Relaxed structures: Pb2TiSnO6

In Pb2TiSnO6, every Ti atom was replaced by Zr or Hf. Each began in the structure of Pb2TiSnO6, and the atoms and the lattice relaxed within its symmetry.

Pb2HfSnO6 (I4mm), held on the lattice of Pb2TiSnO6, relaxed in PBEsol (GPAW):
{"group": "I4mm", "cell": {"a": 5.652, "c": 8.083}, "sites": [["Hf", "2a", 0, 0, 0.7233], ["O", "2a", 0, 0, 0.4795], ["O", "2a", 0, 0, 0.9823], ["O", "8c", 0.2485, 0.2485, 0.2502], ["Pb", "4b", 0, 0.5, 0.4495], ["Sn", "2a", 0, 0, 0.2251]]}
